Relaxed structures: PdCr2Te4

In PdCr2Te4, one Cr atom in 8 was replaced by Ti or Ni. All runs used one cell of 28 atoms, in which the atoms and the lattice relaxed.

Ti substituting for Cr in PdCr2Te4 (I41/amd), 1 in 8, spin-polarized, relaxed in PBEsol:
{"group": "P2/m", "cell": {"a": 7.827, "b": 7.916, "c": 11.077, "beta": 91.19}, "sites": [["Cr", "1d", 0.5, 0, 0], ["Cr", "1f", 0, 0.5, 0.5], ["Cr", "1h", 0.5, 0.5, 0.5], ["Cr", "4o", 0.2417, 0.2468, 0.2464], ["Pd", "2m", 0.2574, 0, 0.6192], ["Pd", "2n", 0.2611, 0.5, 0.8702], ["Te", "2m", 0.0084, 0, 0.2476], ["Te", "2m", 0.4757, 0, 0.2411], ["Te", "2n", 0.0154, 0.5, 0.2588], ["Te", "2n", 0.4699, 0.5, 0.2593], ["Te", "4o", 0.25, 0.2693, 0.4881], ["Te", "4o", 0.2554, 0.2365, 0.0054], ["Ti", "1a", 0, 0, 0]]}

Ti substituting for Cr in PdCr2Te4 (I41/amd), 1 in 8, spin-polarized, relaxed in r2SCAN:
{"group": "P2/m", "cell": {"a": 7.993, "b": 8.053, "c": 11.267, "beta": 90.79}, "sites": [["Cr", "1d", 0.5, 0, 0], ["Cr", "1f", 0, 0.5, 0.5], ["Cr", "1h", 0.5, 0.5, 0.5], ["Cr", "4o", 0.2452, 0.2487, 0.2484], ["Pd", "2m", 0.2551, 0, 0.6214], ["Pd", "2n", 0.2565, 0.5, 0.8715], ["Te", "2m", 0.0114, 0, 0.246], ["Te", "2m", 0.4777, 0, 0.2418], ["Te", "2n", 0.0164, 0.5, 0.2581], ["Te", "2n", 0.4748, 0.5, 0.2585], ["Te", "4o", 0.2501, 0.2689, 0.4902], ["Te", "4o", 0.2527, 0.235, 0.0053], ["Ti", "1a", 0, 0, 0]]}

Ni substituting for Cr in PdCr2Te4 (I41/amd), 1 in 8, spin-polarized, relaxed in PBEsol:
{"group": "P2/m", "cell": {"a": 7.848, "b": 7.768, "c": 11.043, "beta": 90.85}, "sites": [["Cr", "1b", 0, 0.5, 0], ["Cr", "1e", 0.5, 0.5, 0], ["Cr", "1g", 0.5, 0, 0.5], ["Cr", "4o", 0.2539, 0.2511, 0.2494], ["Ni", "1c", 0, 0, 0.5], ["Pd", "2m", 0.2447, 0, 0.8693], ["Pd", "2n", 0.2405, 0.5, 0.6214], ["Te", "2m", 0.0226, 0, 0.2669], ["Te", "2m", 0.4847, 0, 0.2591], ["Te", "2n", 0.0212, 0.5, 0.2405], ["Te", "2n", 0.4871, 0.5, 0.2439], ["Te", "4o", 0.2439, 0.2258, 0.4905], ["Te", "4o", 0.2494, 0.2664, 0.0085]]}

Ni substituting for Cr in PdCr2Te4 (I41/amd), 1 in 8, spin-polarized, relaxed in r2SCAN:
{"group": "P2/m", "cell": {"a": 7.975, "b": 7.941, "c": 11.216, "beta": 90.62}, "sites": [["Cr", "1b", 0, 0.5, 0], ["Cr", "1e", 0.5, 0.5, 0], ["Cr", "1g", 0.5, 0, 0.5], ["Cr", "4o", 0.2519, 0.2501, 0.2509], ["Ni", "1c", 0, 0, 0.5], ["Pd", "2m", 0.2456, 0, 0.8707], ["Pd", "2n", 0.2431, 0.5, 0.6211], ["Te", "2m", 0.0186, 0, 0.2679], ["Te", "2m", 0.4839, 0, 0.2588], ["Te", "2n", 0.0204, 0.5, 0.2418], ["Te", "2n", 0.4845, 0.5, 0.2456], ["Te", "4o", 0.242, 0.2249, 0.4932], ["Te", "4o", 0.2493, 0.2659, 0.0091]]}
